Orthorhombic Mg5Ir6Al from first principles

Mg5Ir6Al was modelled from Mg5Pt6Al (Immm) by replacing Pt by Ir.

Method
We optimised the atoms and lattice with plane-wave r2SCAN in our DFT code, keeping the symmetry. For comparison we relaxed it with the hybrid HSE06 (our DFT code), PBEsol (our DFT code) and the machine-learned potential MACE-MPA-0.

Computing times, on virtual CPUs of a shared AMD EPYC server
Method | k-points | One run
r2SCAN (our DFT code) | 7×7×7 | 1.8 min on 1 CPU
PBEsol (our DFT code) | 7×7×7 | 68 s on 1 CPU
mBEEF (VASP) | 7×7×7 | not given
r2SCAN+rVV10 (our DFT code) | 7×7×7 | 60 s on 1 CPU
HSE06 (our DFT code) | 7×7×7 | 64 s on 12 CPUs
MACE-MPA-0 | n/a | under 1 s on 1 CPU
One run is the wall time to compute the 12-atom cell from scratch, at fixed geometry with those k-points, plus any analysis of its bands, orbitals and charges, which differs between methods.

HSE06 tends to make a metal's bands too wide and its moments too large, so a GGA is often nearer to measurement. The density of states is a broadened average over interpolated bands, and can be 20% or more from the value at the Fermi level itself.

Structure
The crystal is orthorhombic (Immm). Its primitive cell in POSCAR format:
Mg5Ir6Al
1.0
-4.3341 0 0
0 6.1726 0
2.167 -3.0863 -6.4961
Mg Al Ir
5 1 6
Direct
0 0 0
0.6714 0.6714 0.3428
0.3286 0.3286 0.6572
0.3347 0.8347 0.6693
0.6653 0.1653 0.3307
0 0.5 0
0.5 0.7378 0
0.5 0.2622 0
0.8375 0.0937 0.675
0.1625 0.9063 0.325
0.8375 0.5813 0.675
0.1625 0.4187 0.325

Stability
At 0 K, PBEsol finds no imaginary vibration at the zone centre.

Properties
Property | r2SCAN | HSE06 | PBEsol | MACE-MPA-0
Formation energy (eV/atom) | −0.451 | −0.512 | −0.333 | −0.423
Volume per atom (Å³) | 14.48 | 14.39 | 14.39 | 14.96
Bulk modulus (GPa) | 169 | n/a | 167 | 160
Density of states within 0.4 eV of E_F (states/eV per atom) | 0.65 | 0.39 | 0.71 | n/a
Shear modulus (GPa) | 86 | n/a | 79 | 79
Debye temperature from elasticity (K) | 358 | n/a | 344 | 345
Highest phonon at Γ (cm⁻¹) | n/a | n/a | 356 | 316

It has no band gap in r2SCAN, and the states at the Fermi level are mainly Ir d. It has none in HSE06 either.